Relaxed structures: Ba2HfO4

A uniaxial stress strained Ba2HfO4 along [001]. Positive strain is tensile. The atoms and the rest of the lattice relaxed, so that the only stress is the imposed one.

Ba2HfO4 (I4/mmm), -1% uniaxial strain along [001], relaxed in PBEsol (VASP):
{"group": "I4/mmm", "cell": {"a": 4.154, "c": 13.307}, "sites": [["Ba", "4e", 0, 0, 0.353], ["Hf", "2a", 0, 0, 0], ["O", "4c", 0, 0.5, 0], ["O", "4e", 0, 0, 0.1565]]}

Ba2HfO4 (I4/mmm), -2% uniaxial strain along [001], relaxed in PBEsol (VASP):
{"group": "I4/mmm", "cell": {"a": 4.164, "c": 13.172}, "sites": [["Ba", "4e", 0, 0, 0.3533], ["Hf", "2a", 0, 0, 0], ["O", "4c", 0, 0.5, 0], ["O", "4e", 0, 0, 0.1573]]}

Ba2HfO4 (I4/mmm), -3% uniaxial strain along [001], relaxed in PBEsol (VASP):
{"group": "I4/mmm", "cell": {"a": 4.175, "c": 13.038}, "sites": [["Ba", "4e", 0, 0, 0.3537], ["Hf", "2a", 0, 0, 0], ["O", "4c", 0, 0.5, 0], ["O", "4e", 0, 0, 0.158]]}

Ba2HfO4 (I4/mmm), -3% uniaxial strain along [001], other dimensions held, relaxed in PBEsol (VASP):
{"group": "I4/mmm", "cell": {"a": 4.144, "c": 13.038}, "sites": [["Ba", "4e", 0, 0, 0.3533], ["Hf", "2a", 0, 0, 0], ["O", "4c", 0, 0.5, 0], ["O", "4e", 0, 0, 0.1581]]}
